Relaxed structures: Ti8Zn

Films of Ti8Zn with (001) faces were cut to different thicknesses. Each has the bulk's composition, and bare surfaces. The in-plane lattice was held at the bulk's, and all atoms relaxed.

Ti8Zn (I4/mmm), relaxed in r2SCAN (VASP):
{"group": "I4/mmm", "cell": {"a": 8.725, "c": 3.987}, "sites": [["Ti", "8h", 0.167, 0.167, 0.5], ["Ti", "8i", 0, 0.3346, 0], ["Zn", "2a", 0, 0, 0]]}

Ti8Zn (I4/mmm), relaxed in PBEsol (VASP):
{"group": "I4/mmm", "cell": {"a": 8.634, "c": 3.909}, "sites": [["Ti", "8h", 0.1667, 0.1667, 0.5], ["Ti", "8i", 0, 0.3342, 0], ["Zn", "2a", 0, 0, 0]]}

The (001) surface of Ti8Zn (I4/mmm), 3.9 Å film, relaxed in r2SCAN (VASP):
18
Lattice="8.7247 0 0 0 8.7247 0 0 0 14.9546" pbc="T T F"
Ti 4.362 1.459 6.543
Ti 1.459 4.362 6.543
Ti 7.266 4.362 6.543
Ti 4.362 7.266 6.543
Zn 4.362 4.362 6.553
Ti 1.444 1.444 6.686
Ti 7.281 1.444 6.686
Ti 1.444 7.281 6.686
Ti 7.281 7.281 6.686
Ti 2.919 2.919 8.268
Ti 5.806 2.919 8.268
Ti 2.919 5.806 8.268
Ti 5.806 5.806 8.268
Zn 0 0 8.401
Ti 2.903 0 8.412
Ti 5.821 0 8.412
Ti 0 2.903 8.412
Ti 0 5.821 8.412

The (001) surface of Ti8Zn (I4/mmm), 3.9 Å film, relaxed in PBEsol (VASP):
18
Lattice="8.6344 0 0 0 8.6344 0 0 0 14.9546" pbc="T T F"
Ti 4.317 1.441 6.548
Ti 1.441 4.317 6.548
Ti 7.193 4.317 6.548
Ti 4.317 7.193 6.548
Zn 4.317 4.317 6.551
Ti 1.436 1.436 6.688
Ti 7.199 1.436 6.688
Ti 1.436 7.199 6.688
Ti 7.199 7.199 6.688
Ti 2.882 2.882 8.267
Ti 5.753 2.882 8.267
Ti 2.882 5.753 8.267
Ti 5.753 5.753 8.267
Zn 0 0 8.404
Ti 2.876 0 8.407
Ti 5.758 0 8.407
Ti 0 2.876 8.407
Ti 0 5.758 8.407

The (001) surface of Ti8Zn (I4/mmm), 5.9 Å film, relaxed in r2SCAN (VASP):
27
Lattice="8.7247 0 0 0 8.7247 0 0 0 16.9093" pbc="T T F"
Ti 1.415 1.415 6.609
Ti 7.31 1.415 6.609
Ti 4.362 1.486 6.625
Ti 1.486 4.362 6.625
Ti 7.239 4.362 6.625
Ti 4.362 7.239 6.625
Ti 1.415 7.31 6.609
Ti 7.31 7.31 6.609
Zn 4.362 4.362 6.706
Zn 0 0 8.455
Ti 2.846 0 8.455
Ti 5.878 0 8.455
Ti 0 2.846 8.455
Ti 2.815 2.815 8.455
Ti 5.91 2.815 8.455
Ti 0 5.878 8.455
Ti 2.815 5.91 8.455
Ti 5.91 5.91 8.455
Zn 4.362 4.362 10.204
Ti 1.415 1.415 10.3
Ti 7.31 1.415 10.3
Ti 4.362 1.486 10.284
Ti 1.486 4.362 10.284
Ti 7.239 4.362 10.284
Ti 4.362 7.239 10.284
Ti 1.415 7.31 10.3
Ti 7.31 7.31 10.3

The (001) surface of Ti8Zn (I4/mmm), 5.9 Å film, relaxed in PBEsol (VASP):
27
Lattice="8.6344 0 0 0 8.6344 0 0 0 16.9093" pbc="T T F"
Ti 1.409 1.409 6.629
Ti 7.225 1.409 6.629
Ti 4.317 1.47 6.649
Ti 1.47 4.317 6.649
Ti 7.164 4.317 6.649
Ti 1.409 7.225 6.629
Ti 4.317 7.164 6.649
Ti 7.225 7.225 6.629
Zn 4.317 4.317 6.678
Zn 0 0 8.455
Ti 2.816 0 8.455
Ti 5.819 0 8.455
Ti 0 2.816 8.455
Ti 2.794 2.794 8.455
Ti 5.841 2.794 8.455
Ti 0 5.819 8.455
Ti 2.794 5.841 8.455
Ti 5.841 5.841 8.455
Zn 4.317 4.317 10.231
Ti 1.409 1.409 10.28
Ti 7.225 1.409 10.28
Ti 4.317 1.47 10.26
Ti 1.47 4.317 10.26
Ti 7.164 4.317 10.26
Ti 1.409 7.225 10.28
Ti 4.317 7.164 10.26
Ti 7.225 7.225 10.28

The (001) surface of Ti8Zn (I4/mmm), 7.8 Å film, relaxed in r2SCAN (VASP):
36
Lattice="8.7247 0 0 0 8.7247 0 0 0 18.8639" pbc="T T F"
Ti 4.362 1.493 6.496
Ti 1.493 4.362 6.496
Ti 7.232 4.362 6.496
Ti 4.362 7.232 6.496
Ti 1.395 1.395 6.633
Ti 7.33 1.395 6.633
Zn 4.362 4.362 6.618
Ti 1.395 7.33 6.633
Ti 7.33 7.33 6.633
Ti 2.946 0 8.38
Ti 5.779 0 8.38
Ti 0 2.946 8.38
Ti 2.866 2.866 8.369
Ti 5.859 2.866 8.369
Ti 0 5.779 8.38
Ti 2.866 5.859 8.369
Ti 5.859 5.859 8.369
Zn 0 0 8.538
Zn 4.362 4.362 10.326
Ti 4.362 1.417 10.484
Ti 1.496 1.496 10.495
Ti 7.229 1.496 10.495
Ti 1.417 4.362 10.484
Ti 7.308 4.362 10.484
Ti 1.496 7.229 10.495
Ti 7.229 7.229 10.495
Ti 4.362 7.308 10.484
Zn 0 0 12.246
Ti 2.967 2.967 12.231
Ti 5.758 2.967 12.231
Ti 2.967 5.758 12.231
Ti 5.758 5.758 12.231
Ti 2.87 0 12.368
Ti 5.855 0 12.368
Ti 0 2.87 12.368
Ti 0 5.855 12.368

The (001) surface of Ti8Zn (I4/mmm), 7.8 Å film, relaxed in PBEsol (VASP):
36
Lattice="8.6344 0 0 0 8.6344 0 0 0 18.8639" pbc="T T F"
Ti 4.317 1.471 6.546
Ti 1.471 4.317 6.546
Ti 7.163 4.317 6.546
Ti 4.317 7.163 6.546
Zn 4.317 4.317 6.622
Ti 1.386 1.386 6.671
Ti 7.248 1.386 6.671
Ti 1.386 7.248 6.671
Ti 7.248 7.248 6.671
Ti 2.9 0 8.416
Ti 5.734 0 8.416
Ti 2.835 2.835 8.381
Ti 5.799 2.835 8.381
Ti 0 2.9 8.416
Ti 0 5.734 8.416
Ti 2.835 5.799 8.381
Ti 5.799 5.799 8.381
Zn 0 0 8.563
Zn 4.317 4.317 10.3
Ti 4.317 1.417 10.448
Ti 1.417 4.317 10.448
Ti 7.218 4.317 10.448
Ti 4.317 7.218 10.448
Ti 1.482 1.482 10.483
Ti 7.152 1.482 10.483
Ti 1.482 7.152 10.483
Ti 7.152 7.152 10.483
Zn 0 0 12.242
Ti 2.931 2.931 12.193
Ti 5.704 2.931 12.193
Ti 2.931 5.704 12.193
Ti 5.704 5.704 12.193
Ti 2.846 0 12.318
Ti 5.788 0 12.318
Ti 0 2.846 12.318
Ti 0 5.788 12.318
